Relaxed structures: NbTi2Mo2S10

Sheets with different numbers of layers were taken from layered NbTi2Mo2S10, stacked as in the bulk. Each sheet stands free in vacuum, and its atoms and in-plane lattice relaxed.

NbTi2Mo2S10 (Cm), relaxed in rVV10:
{"group": "Cm", "cell": {"a": 27.764, "b": 3.293, "c": 6.318, "beta": 97.97}, "sites": [["Mo", "2a", 0.1996, 0, 0.399], ["Mo", "2a", 0.4994, 0.5, 0.9975], ["Nb", "2a", 0.4025, 0, 0.804], ["S", "2a", 0.0161, 0.5, 0.2846], ["S", "2a", 0.05, 0.5, 0.8452], ["S", "2a", 0.1162, 0, 0.4874], ["S", "2a", 0.1504, 0, 0.0448], ["S", "2a", 0.2149, 0.5, 0.6866], ["S", "2a", 0.2492, 0.5, 0.2416], ["S", "2a", 0.3166, 0, 0.8861], ["S", "2a", 0.3502, 0, 0.4473], ["S", "2a", 0.4171, 0.5, 0.0985], ["S", "2a", 0.4523, 0.5, 0.6391], ["Ti", "2a", 0.1014, 0.5, 0.201], ["Ti", "2a", 0.298, 0.5, 0.5953]]}

A sheet of NbTi2Mo2S10 (Cm), 1 layer, relaxed in r2SCAN+D3(BJ):
15
Lattice="14.3538 0.0011 0 -0.3686 3.2309 0 0 0 16.189" pbc="T T F"
S 1.849 0.211 6.521
S 7.6 0.867 6.568
S 13.241 1.511 6.582
S 4.531 2.153 6.583
S 10.208 2.801 6.574
Mo 0.016 0.002 8.094
Ti 5.723 0.653 8.094
Ti 11.299 1.289 8.094
Nb 2.577 1.931 8.094
Mo 8.332 2.587 8.094
S 7.6 0.867 9.621
S 13.241 1.511 9.606
S 4.531 2.153 9.605
S 10.208 2.801 9.615
S 1.849 0.211 9.667

A sheet of NbTi2Mo2S10 (Cm), 1 layer, relaxed in rVV10:
15
Lattice="14.5142 0.0012 0 -0.3727 3.2669 0 0 0 16.189" pbc="T T F"
S 1.871 0.213 6.501
S 7.68 0.876 6.545
S 13.384 1.527 6.559
S 4.585 2.178 6.564
S 10.325 2.833 6.554
Mo 0.011 0.001 8.094
Ti 5.786 0.66 8.094
Ti 11.428 1.304 8.094
Nb 2.613 1.953 8.094
Mo 8.424 2.616 8.094
S 7.68 0.876 9.643
S 13.384 1.527 9.629
S 4.585 2.178 9.624
S 10.325 2.833 9.634
S 1.871 0.213 9.687

A sheet of NbTi2Mo2S10 (Cm), 2 layers, relaxed in r2SCAN+D3(BJ):
30
Lattice="14.3423 0.0007 0 -0.3684 3.2291 0 0 0 22.2073" pbc="T T F"
S 1.84 0.21 6.51
S 7.598 0.867 6.572
S 13.225 1.509 6.585
S 4.524 2.152 6.571
S 10.194 2.799 6.575
Mo 0.016 0.002 8.094
Ti 5.715 0.652 8.083
Ti 11.279 1.287 8.092
Nb 2.571 1.929 8.085
Mo 8.322 2.585 8.108
S 7.579 0.865 9.622
S 13.227 1.509 9.599
S 4.524 2.152 9.59
S 10.195 2.799 9.619
S 1.85 0.211 9.659
S 13.939 3.226 12.546
S 5.703 0.651 12.588
S 11.345 1.294 12.607
S 2.645 1.937 12.612
S 8.314 2.584 12.594
Ti 3.836 0.438 14.116
Ti 9.408 1.073 14.114
Nb 0.69 1.714 14.115
Mo 6.442 2.371 14.106
Mo 12.107 3.017 14.112
S 5.716 0.652 15.64
S 11.348 1.295 15.627
S 2.646 1.937 15.63
S 8.317 2.584 15.634
S 13.935 3.225 15.694

A sheet of NbTi2Mo2S10 (Cm), 2 layers, relaxed in rVV10:
30
Lattice="14.5132 0.0005 0 -0.3728 3.268 0 0 0 22.2073" pbc="T T F"
S 1.859 0.212 6.473
S 7.682 0.876 6.533
S 13.374 1.526 6.546
S 4.577 2.177 6.533
S 10.314 2.832 6.54
Mo 0.009 0.001 8.079
Ti 5.778 0.659 8.06
Ti 11.412 1.302 8.073
Nb 2.603 1.952 8.068
Mo 8.416 2.615 8.094
S 7.659 0.874 9.629
S 13.376 1.526 9.606
S 4.578 2.178 9.59
S 10.314 2.832 9.623
S 1.87 0.213 9.663
S 14.112 3.265 12.545
S 5.769 0.658 12.58
S 11.48 1.31 12.6
S 2.683 1.961 12.612
S 8.42 2.616 12.589
Ti 3.886 0.443 14.135
Ti 9.526 1.087 14.132
Nb 0.709 1.736 14.136
Mo 6.522 2.399 14.118
Mo 12.251 3.053 14.128
S 5.786 0.66 15.677
S 11.482 1.31 15.667
S 2.685 1.962 15.667
S 8.423 2.616 15.669
S 14.106 3.265 15.733
